In2BAl2Sb5 (Imm2)

This crystal was built from In2GaAl2Sb5 (Imm2; itself made from GaAl4Sb5 by substitution) by replacing Ga by B.

How was it computed?
r2SCAN: meta-GGA DFT (our DFT code), gave the structure
HSE06: hybrid DFT (VASP), at the r2SCAN geometry
PBEsol: plane-wave DFT (our DFT code), relaxed for itself

Computing times, on virtual CPUs of a shared Intel Xeon server
Method | k-points | One run
r2SCAN (our DFT code) | 5×5×5 | 2.6 min on 1 CPU
PBEsol (our DFT code) | 5×5×5 | 2.2 min on 1 CPU
SCAN+rVV10 (VASP) | 5×5×5 | not given
r2SCAN+SOC (our DFT code) | 5×5×5 | 3.5 min on 2 CPUs
HSE06 (VASP) | 3×3×3 | not given
One run is the wall time to compute the 10-atom cell from scratch, at fixed geometry with those k-points, plus any analysis of its bands, orbitals and charges, which differs between methods.

Spin-orbit coupling is left out of the properties listed below, though the crystal holds Sb. The hardness isn't simulated, but is estimated as 0.151 times the shear modulus, by Teter's empirical rule. In tests on known covalent crystals, that was typically within 20% of the measured hardness, and at times 50% off. It leaves out the hardening of real samples by alloying, dopants and other defects.

Where are the atoms?
The crystal is orthorhombic, Imm2 (No. 44), with a = 4.324 Å, b = 21.608 Å, c = 6.205 Å. Its sites are Al 4d (0, 0.1949, 0.993); B 2a (0, 0, 0.013); In 4d (0, 0.4043, 0.004); Sb 2b (0, 1/2, 0.314), 4d (0, 0.0885, 0.217), 4d (0, 0.2943, 0.248). Al has 4 Sb at 2.65 to 2.69 Å; In has 4 Sb at 2.80 to 2.83 Å; B has 4 Sb at 2.29 to 2.49 Å.

What is known of its stability?
At 0 K, r2SCAN finds no imaginary vibration at the zone centre.

What does the calculation predict?
Band gap (eV): r2SCAN gives 0.21, HSE06 gives 0.59, PBEsol gives 0.00
Formation energy (eV/atom): r2SCAN gives −0.040, PBEsol gives 0.089
Volume per atom (Å³): r2SCAN gives 28.99, PBEsol gives 28.51
Bulk modulus (GPa): PBEsol gives 54
Vickers hardness estimate (GPa): PBEsol gives 4.2
Shear modulus (GPa): PBEsol gives 28

The r2SCAN gap is so narrow that the bands may be crossed or inverted.